Relaxed structures: RhZn15

One point defect at a time was put into RhZn15: Zn vacancy (site 2 of 5); H interstitial. The perfect cell has 48 atoms. Its lattice was held, and the atoms relaxed.

A neutral Zn vacancy (site 2 of 5) in RhZn15 (P312), 48-atom cell, relaxed in r2SCAN:
{"group": "R3", "cell": {"a": 9.469, "c": 25.72}, "sites": [["Rh", "9b", 0.0047, 0.3373, 0.3326], ["Zn", "3a", 0, 0, 0.0852], ["Zn", "3a", 0, 0, 0.248], ["Zn", "3a", 0, 0, 0.4199], ["Zn", "3a", 0, 0, 0.751], ["Zn", "3a", 0, 0, 0.9145], ["Zn", "9b", 0.0001, 0.4987, 0.4158], ["Zn", "9b", 0.0002, 0.3299, 0.5004], ["Zn", "9b", 0.0002, 0.8383, 0.5026], ["Zn", "9b", 0.0009, 0.5012, 0.0828], ["Zn", "9b", 0.001, 0.8323, 0.8334], ["Zn", "9b", 0.0021, 0.8371, 0.9998], ["Zn", "9b", 0.0067, 0.504, 0.2508], ["Zn", "9b", 0.1629, 0.1626, 0.6654], ["Zn", "9b", 0.1632, 0.3335, 0.9172], ["Zn", "9b", 0.1648, 0.1633, 0.3333], ["Zn", "9b", 0.1659, 0.6677, 0.8334], ["Zn", "9b", 0.166, 0.3344, 0.0824], ["Zn", "9b", 0.1693, 0.8293, 0.2504]]}

A neutral Zn vacancy (site 2 of 5) in RhZn15 (P312), 48-atom cell, relaxed in PBEsol:
{"group": "R3", "cell": {"a": 9.426, "c": 25.628}, "sites": [["Rh", "9b", 0.004, 0.3366, 0.3327], ["Zn", "3a", 0, 0, 0.0853], ["Zn", "3a", 0, 0, 0.2478], ["Zn", "3a", 0, 0, 0.4198], ["Zn", "3a", 0, 0, 0.7512], ["Zn", "3a", 0, 0, 0.9145], ["Zn", "9b", 0.0003, 0.8385, 0.5027], ["Zn", "9b", 0.0003, 0.3304, 0.5003], ["Zn", "9b", 0.0003, 0.4991, 0.4157], ["Zn", "9b", 0.0006, 0.832, 0.8334], ["Zn", "9b", 0.0009, 0.5013, 0.0827], ["Zn", "9b", 0.0017, 0.8369, 0.9998], ["Zn", "9b", 0.0069, 0.5039, 0.2508], ["Zn", "9b", 0.1624, 0.1621, 0.6653], ["Zn", "9b", 0.1637, 0.3335, 0.9171], ["Zn", "9b", 0.1647, 0.1634, 0.3332], ["Zn", "9b", 0.1655, 0.6674, 0.8334], ["Zn", "9b", 0.1661, 0.3344, 0.0825], ["Zn", "9b", 0.1696, 0.8294, 0.2504]]}

A neutral H interstitial in RhZn15 (P312), 48-atom cell, relaxed in r2SCAN:
49
Lattice="-8.2 -4.7343 0 8.2 -4.7343 0 2.7333 4.7343 8.5735" pbc="T T T"
Zn 0.019 -4.769 0.002
Zn 5.468 -4.77 0
Rh 2.757 -4.725 0.004
Zn 1.4 -2.365 0.002
Zn 4.084 -2.36 0.001
Rh 0.02 -0.009 0.043
H 0.009 -8.029 0.76
Zn -2.701 -6.314 2.122
Zn 2.738 -6.314 2.131
Zn -4.061 -3.962 2.126
Zn 4.104 -3.963 2.131
Zn -1.358 -3.942 2.125
Zn 1.401 -3.937 2.129
Zn 0.014 -1.588 2.147
Zn 0.025 -6.244 2.233
Zn 6.799 -3.989 2.178
Zn -2.73 -1.594 2.201
Zn 2.766 -1.596 2.199
Zn 1.445 0.739 2.175
Zn -2.705 -4.74 4.28
Zn 0.02 -4.7 4.307
Zn 2.744 -4.742 4.291
Zn -6.804 -2.384 4.284
Zn -4.1 -2.387 4.291
Zn -1.347 -2.375 4.29
Zn 1.38 -2.372 4.289
Zn 4.14 -2.386 4.285
Zn 6.853 -2.383 4.279
Zn -2.735 -0.005 4.31
Zn 0.021 0 4.287
Zn 2.775 -0.009 4.309
Zn -5.446 -1.57 6.448
Zn -2.721 -1.588 6.381
Zn -0.002 -1.556 6.419
Zn 2.757 -1.583 6.372
Zn 5.518 -1.558 6.421
Zn 8.227 -1.584 6.371
Zn -1.343 0.783 6.443
Zn 1.38 0.783 6.444
Zn 1.394 -3.958 6.451
Zn 4.108 -3.952 6.452
Zn 4.129 0.777 6.452
Zn 6.843 0.787 6.451
Zn 1.316 -2.298 8.512
Zn 4.191 -2.299 8.518
Zn -2.694 -0.033 8.572
Rh 0.017 0.01 8.567
Zn -1.31 2.374 8.571
Zn 1.371 2.369 8.57

A neutral H interstitial in RhZn15 (P312), 48-atom cell, relaxed in PBEsol:
49
Lattice="-8.1632 -4.713 0 8.1632 -4.713 0 2.7211 4.713 8.5426" pbc="T T T"
Zn 0.019 -4.748 0.001
Rh 2.743 -4.705 0.003
Zn 5.444 -4.749 -0.001
Zn 1.394 -2.352 0.002
Zn 4.066 -2.348 -0.001
Rh 0.02 -0.006 0.04
H 0.011 -7.993 0.81
Zn -2.689 -6.286 2.113
Zn 2.726 -6.286 2.122
Zn -4.042 -3.942 2.117
Zn -1.351 -3.924 2.117
Zn 1.393 -3.92 2.121
Zn 4.084 -3.944 2.123
Zn 0.014 -1.581 2.138
Zn 0.024 -6.218 2.225
Zn 6.764 -3.971 2.172
Zn -2.718 -1.587 2.194
Zn 2.755 -1.589 2.193
Zn 1.443 0.736 2.168
Zn -2.693 -4.718 4.263
Zn 0.02 -4.679 4.29
Zn 2.732 -4.721 4.274
Zn -6.772 -2.374 4.267
Zn -4.082 -2.376 4.275
Zn -1.34 -2.365 4.272
Zn 1.373 -2.362 4.273
Zn 4.122 -2.375 4.27
Zn 6.821 -2.372 4.262
Zn -2.724 -0.004 4.294
Zn 0.021 0.001 4.27
Zn 2.764 -0.007 4.293
Zn 2.744 -1.576 6.347
Zn 8.19 -1.577 6.345
Zn 1.387 -3.941 6.426
Zn 4.089 -3.934 6.428
Zn -5.422 -1.563 6.423
Zn -2.709 -1.581 6.356
Zn 5.493 -1.551 6.396
Zn -0.003 -1.549 6.394
Zn -1.337 0.78 6.419
Zn 1.375 0.781 6.419
Zn 4.11 0.775 6.428
Zn 6.814 0.784 6.426
Zn 1.314 -2.294 8.478
Zn 4.169 -2.294 8.483
Zn -2.683 -0.034 8.54
Rh 0.018 0.008 8.536
Zn -1.304 2.365 8.539
Zn 1.365 2.361 8.538
